Relaxed structures: PdAuIn2

Films of PdAuIn2 with (110) faces were cut to different thicknesses. Each has the bulk's composition, and bare surfaces. The in-plane lattice was held at the bulk's, and all atoms relaxed.

PdAuIn2 (Fm-3m), relaxed in PBEsol:
{"group": "Fm-3m", "cell": {"a": 6.638}, "sites": [["Au", "4b", 0, 0, 0.5], ["In", "8c", 0.25, 0.25, 0.25], ["Pd", "4a", 0, 0, 0]]}

PdAuIn2 (Fm-3m), relaxed in r2SCAN+rVV10:
{"group": "Fm-3m", "cell": {"a": 6.644}, "sites": [["Au", "4b", 0, 0, 0.5], ["In", "8c", 0.25, 0.25, 0.25], ["Pd", "4a", 0, 0, 0]]}

The (110) surface of PdAuIn2 (Fm-3m), 4.7 Å film, relaxed in r2SCAN:
8
Lattice="4.7252 0 0 0 6.6824 0 0 0 15.3465" pbc="T T F"
In 0 1.702 6.421
In 0 4.981 6.421
Au 2.363 0 6.495
Pd 2.363 3.341 6.615
Pd 0 0 8.732
In 2.363 1.639 8.926
Au 0 3.341 8.851
In 2.363 5.043 8.926

The (110) surface of PdAuIn2 (Fm-3m), 4.7 Å film, relaxed in PBEsol:
8
Lattice="4.6935 0 0 0 6.6376 0 0 0 15.3465" pbc="T T F"
In 0 1.691 6.421
In 0 4.946 6.421
Au 2.347 0 6.523
Pd 2.347 3.319 6.639
Pd 0 0 8.708
Au 0 3.319 8.824
In 2.347 1.628 8.926
In 2.347 5.01 8.926

The (110) surface of PdAuIn2 (Fm-3m), 4.7 Å film, relaxed in r2SCAN+rVV10:
8
Lattice="4.698 0 0 0 6.644 0 0 0 15.3465" pbc="T T F"
In 0 1.691 6.418
In 0 4.953 6.418
Au 2.349 0 6.505
Pd 2.349 3.322 6.62
Pd 0 0 8.727
Au 0 3.322 8.841
In 2.349 1.631 8.929
In 2.349 5.013 8.929

The (110) surface of PdAuIn2 (Fm-3m), 7.0 Å film, relaxed in r2SCAN:
12
Lattice="4.7252 0 0 0 6.6824 0 0 0 17.6931" pbc="T T F"
In 0 1.685 6.322
In 0 4.997 6.322
Au 2.363 0 6.482
Pd 2.363 3.341 6.639
Pd 0 0 8.847
In 2.363 1.642 8.847
Au 0 3.341 8.847
In 2.363 5.04 8.847
Pd 2.363 3.341 11.054
Au 2.363 0 11.211
In 0 1.685 11.371
In 0 4.997 11.371

The (110) surface of PdAuIn2 (Fm-3m), 7.0 Å film, relaxed in PBEsol:
12
Lattice="4.6935 0 0 0 6.6376 0 0 0 17.6931" pbc="T T F"
In 0 1.675 6.351
In 0 4.963 6.351
Au 2.347 0 6.499
Pd 2.347 3.319 6.658
Pd 0 0 8.847
In 2.347 1.628 8.847
Au 0 3.319 8.847
In 2.347 5.01 8.847
Pd 2.347 3.319 11.035
Au 2.347 0 11.194
In 0 1.675 11.343
In 0 4.963 11.343

The (110) surface of PdAuIn2 (Fm-3m), 7.0 Å film, relaxed in r2SCAN+rVV10:
12
Lattice="4.698 0 0 0 6.644 0 0 0 17.6931" pbc="T T F"
In 0 1.677 6.331
In 0 4.967 6.331
Au 2.349 0 6.493
Pd 2.349 3.322 6.646
Pd 0 0 8.847
In 2.349 1.633 8.847
Au 0 3.322 8.847
In 2.349 5.011 8.847
Pd 2.349 3.322 11.047
Au 2.349 0 11.2
In 0 1.677 11.362
In 0 4.967 11.362

The (110) surface of PdAuIn2 (Fm-3m), 9.4 Å film, relaxed in r2SCAN:
16
Lattice="4.7252 0 0 0 6.6824 0 0 0 20.0396" pbc="T T F"
In 0 1.686 6.245
In 0 4.996 6.245
Au 2.363 0 6.365
Pd 2.363 3.341 6.698
Au 0 3.341 8.746
In 2.363 1.567 8.77
In 2.363 5.116 8.77
Pd 0 0 9.126
Pd 2.363 3.341 10.914
Au 2.363 0 11.294
In 0 1.775 11.27
In 0 4.908 11.27
Pd 0 0 13.342
Au 0 3.341 13.675
In 2.363 1.655 13.795
In 2.363 5.027 13.795

The (110) surface of PdAuIn2 (Fm-3m), 9.4 Å film, relaxed in PBEsol:
16
Lattice="4.6935 0 0 0 6.6376 0 0 0 20.0396" pbc="T T F"
In 0 1.68 6.28
In 0 4.958 6.28
Au 2.347 0 6.526
Pd 2.347 3.319 6.684
Au 0 3.319 8.734
Pd 0 0 8.83
In 2.347 1.628 8.859
In 2.347 5.01 8.859
In 0 1.691 11.18
Pd 2.347 3.319 11.21
In 0 4.946 11.18
Au 2.347 0 11.306
Pd 0 0 13.355
Au 0 3.319 13.513
In 2.347 1.639 13.759
In 2.347 4.999 13.759

The (110) surface of PdAuIn2 (Fm-3m), 9.4 Å film, relaxed in r2SCAN+rVV10:
16
Lattice="4.698 0 0 0 6.644 0 0 0 20.0396" pbc="T T F"
In 0 1.677 6.271
In 0 4.967 6.271
Au 2.349 0 6.414
Pd 2.349 3.322 6.698
In 2.349 1.576 8.791
Au 0 3.322 8.76
In 2.349 5.068 8.791
Pd 0 0 9.071
Pd 2.349 3.322 10.969
In 0 1.746 11.248
In 0 4.898 11.248
Au 2.349 0 11.28
Pd 0 0 13.342
Au 0 3.322 13.626
In 2.349 1.645 13.768
In 2.349 4.999 13.768

The (110) surface of PdAuIn2 (Fm-3m), 11.7 Å film, relaxed in r2SCAN:
20
Lattice="4.7252 0 0 0 6.6824 0 0 0 22.3862" pbc="T T F"
In 0 1.673 6.192
In 0 5.009 6.192
Au 2.363 0 6.386
Pd 2.363 3.341 6.624
Au 0 3.341 8.671
In 2.363 1.627 8.756
In 2.363 5.055 8.756
Pd 0 0 9.103
Au 2.363 0 11.193
In 0 1.778 11.193
Pd 2.363 3.341 11.193
In 0 4.904 11.193
Pd 0 0 13.284
In 2.363 1.627 13.631
In 2.363 5.055 13.631
Au 0 3.341 13.715
Pd 2.363 3.341 15.763
Au 2.363 0 16
In 0 1.673 16.194
In 0 5.009 16.194

The (110) surface of PdAuIn2 (Fm-3m), 11.7 Å film, relaxed in PBEsol:
20
Lattice="4.6935 0 0 0 6.6376 0 0 0 22.3862" pbc="T T F"
In 0 1.661 6.27
In 0 4.977 6.27
Au 2.347 0 6.438
Pd 2.347 3.319 6.658
Au 0 3.319 8.733
In 2.347 1.622 8.79
In 2.347 5.015 8.79
Pd 0 0 9.033
Au 2.347 0 11.193
In 0 1.733 11.193
Pd 2.347 3.319 11.193
In 0 4.905 11.193
Pd 0 0 13.353
In 2.347 1.622 13.596
In 2.347 5.015 13.596
Au 0 3.319 13.654
Pd 2.347 3.319 15.728
Au 2.347 0 15.948
In 0 1.661 16.116
In 0 4.977 16.116

The (110) surface of PdAuIn2 (Fm-3m), 11.7 Å film, relaxed in r2SCAN+rVV10:
20
Lattice="4.698 0 0 0 6.644 0 0 0 22.3862" pbc="T T F"
In 0 1.666 6.227
In 0 4.978 6.227
Au 2.349 0 6.425
Pd 2.349 3.322 6.641
Au 0 3.322 8.712
In 2.349 1.623 8.776
In 2.349 5.021 8.776
Pd 0 0 9.072
Au 2.349 0 11.193
In 0 1.751 11.193
Pd 2.349 3.322 11.193
In 0 4.893 11.193
Pd 0 0 13.314
In 2.349 1.623 13.61
In 2.349 5.021 13.61
Au 0 3.322 13.674
Pd 2.349 3.322 15.745
Au 2.349 0 15.961
In 0 1.666 16.159
In 0 4.978 16.159
